Relaxed structures: BaFeO3

In BaFeO3, the spins of the Fe atoms were started parallel, alternating in sign from one plane of Fe to the next, or absent. The atoms, the lattice and the sizes of the moments relaxed in each state.

BaFeO3 (Pm-3m), spins ferromagnetic, relaxed in PBEsol:
{"group": "Pm-3m", "cell": {"a": 3.887}, "sites": [["Ba", "1a", 0, 0, 0], ["Fe", "1b", 0.5, 0.5, 0.5], ["O", "3c", 0, 0.5, 0.5]]}

BaFeO3 (started in Pm-3m), spins alternating (001) planes, relaxed in PBEsol:
{"group": "P4/mmm", "cell": {"a": 3.91, "c": 3.847}, "sites": [["Ba", "1a", 0, 0, 0], ["Fe", "1d", 0.5, 0.5, 0.5], ["O", "1c", 0.5, 0.5, 0], ["O", "2e", 0, 0.5, 0.5]]}

BaFeO3 (started in Pm-3m), spins alternating (110) planes, relaxed in PBEsol:
{"group": "P4/mmm", "cell": {"a": 3.899, "c": 3.891}, "sites": [["Ba", "1a", 0, 0, 0], ["Fe", "1d", 0.5, 0.5, 0.5], ["O", "1c", 0.5, 0.5, 0], ["O", "2e", 0, 0.5, 0.5]]}

BaFeO3 (Pm-3m), spins alternating (111) planes, relaxed in PBEsol:
{"group": "Pm-3m", "cell": {"a": 3.893}, "sites": [["Ba", "1a", 0, 0, 0], ["Fe", "1b", 0.5, 0.5, 0.5], ["O", "3c", 0, 0.5, 0.5]]}

BaFeO3 (Pm-3m), no spin, relaxed in PBEsol:
{"group": "Pm-3m", "cell": {"a": 3.836}, "sites": [["Ba", "1a", 0, 0, 0], ["Fe", "1b", 0.5, 0.5, 0.5], ["O", "3c", 0, 0.5, 0.5]]}
